Computed properties of ZrMoSb2 (Imm2)

ZrMoSb2 was built from ZrMoP2 (Imm2; itself made from TaP by substitution) by replacing P by Sb.

How was it computed?
We optimised the atoms and lattice with plane-wave PBEsol in VASP, keeping the symmetry. For comparison we relaxed it with the machine-learned potential PET-MAD-S 1.6.

Computing times, on virtual CPUs of a shared server
Method | k-points | One run
PBEsol (VASP) | 11×11×11 | not given
MS2 (GPAW) | 11×11×11 | 17 min on 8 CPUs
PET-MAD-S 1.6 | n/a | under 1 s on 1 CPU
One run is the wall time to compute the 4-atom cell from scratch, at fixed geometry with those k-points, plus any analysis of its bands, orbitals and charges, which differs between methods.

The density of states is a broadened average over interpolated bands, and can be 20% or more from the value at the Fermi level itself. The orbitals' densities at the program's own Fermi level add up to more than the PBEsol density of states. Two such values in three are over 10% too low, and some by half. The Fermi velocity is from interpolated bands, which at times puts it 10 to 20% too low.

Where are the atoms?
data_ZrMoSb2
_symmetry_space_group_name_H-M 'Imm2'
_symmetry_Int_Tables_number 44
_cell_length_a 3.49
_cell_length_b 3.911
_cell_length_c 12.457
_cell_angle_alpha 90
_cell_angle_beta 90
_cell_angle_gamma 90
loop_
_atom_site_label
_atom_site_fract_x
_atom_site_fract_y
_atom_site_fract_z
Sb1 0 0.5 0.0781
Sb2 0 0 0.8387
Zr1 0 0 0.2469
Mo1 0.5 0 0.0043

What does the calculation predict?
Property | Method and value
Formation energy (eV/atom) | PBEsol gives −0.265, PET-MAD-S 1.6 gives −0.242
Volume per atom (Å³) | PBEsol gives 21.25, PET-MAD-S 1.6 gives 21.99
Bulk modulus (GPa) | PET-MAD-S 1.6 gives 111
Density of states at E_F (states/eV per atom) | PBEsol gives 0.25
Shear modulus (GPa) | PET-MAD-S 1.6 gives 59
Debye temperature from elasticity (K) | PET-MAD-S 1.6 gives 318
Highest phonon at Γ (cm⁻¹) | PET-MAD-S 1.6 gives 237
Mean Fermi velocity (10⁵ m/s) | PBEsol gives 2.8

It has no band gap in PBEsol, and the states at the Fermi level are mainly Mo d and Zr d.

What is known of its stability?
At 0 K, local-orbital PBE in the program CP2K finds no imaginary vibration at the zone centre, though PET-MAD-S 1.6 finds a vibration that is very soft or unstable.